Crystal record: NaLiS2 (P-6m2)

This crystal was modelled from NaLiS2 (P63/mmc; itself made from NaS by substitution) by rearranging the Li and Na atoms into a pattern of space group P-6m2.

Quantum ESPRESSO relaxed the cell in PBEsol, with GBRV 1.5 ultrasoft PBEsol pseudopotentials, cutoffs of 40 Ry for the orbitals and 320 Ry for the density, and Gaussian smearing of 0.02 eV. That geometry also served for the hybrid HSE06@PBE (GPAW). A copy was also relaxed with the machine-learned potential MACE-MPA-0+D3(BJ).

Computing times, on virtual CPUs of a shared server
Method | k-points | One run
PBEsol (Quantum ESPRESSO) | 7×7×1 | 2.9 min on 4 CPUs
TPSS (VASP) | 7×7×1 | not given
HSE06@PBE (GPAW) | 4×4×1 | not given
MACE-MPA-0+D3(BJ) | n/a | under 1 s on 1 CPU
One run is the wall time to compute the 16-atom cell from scratch, at fixed geometry with those k-points, plus any analysis of its bands, orbitals and charges, which differs between methods.

A machine-learned potential finds that this structure, once disturbed, distorts and gains at least 7 meV per atom. The formation energy's elemental references include the S8 molecule.

Property | PBEsol | HSE06@PBE | MACE-MPA-0+D3(BJ)
Band gap (eV) | 1.08 | 2.21 | n/a
Formation energy (eV/atom) | −0.874 | n/a | −0.977
Volume per atom (Å³) | 19.01 | n/a | 18.42
Bulk modulus (GPa) | n/a | n/a | 33

In PBEsol the gap is nearly direct in this ordered cell; the valence edge is mainly S p; the conduction edge is mainly S p and S s.

At 0 K, MACE-MPA-0+D3(BJ) finds a vibration that is very soft or unstable. In PBEsol another ordering, of space group P63/mmc, lies 32 meV/atom lower.

The crystal is hexagonal (P-6m2). Its primitive cell in extended XYZ format, in Å:
16
Lattice="4.2234 0 0 -2.1117 3.6576 0 0 0 19.6906" pbc="T T T"
Li 0 2.438 2.254
Li 0 2.438 12.514
Li 0 0 19.598
Li 0 0 14.861
Na 2.112 1.219 7.384
Na 2.112 1.219 17.229
Na 0 0 9.973
Na 0 0 4.795
S 0 2.438 6.3
S 0 2.438 16.133
S 2.112 1.219 1.152
S 2.112 1.219 11.471
S 2.112 1.219 3.297
S 2.112 1.219 13.616
S 0 2.438 8.468
S 0 2.438 18.326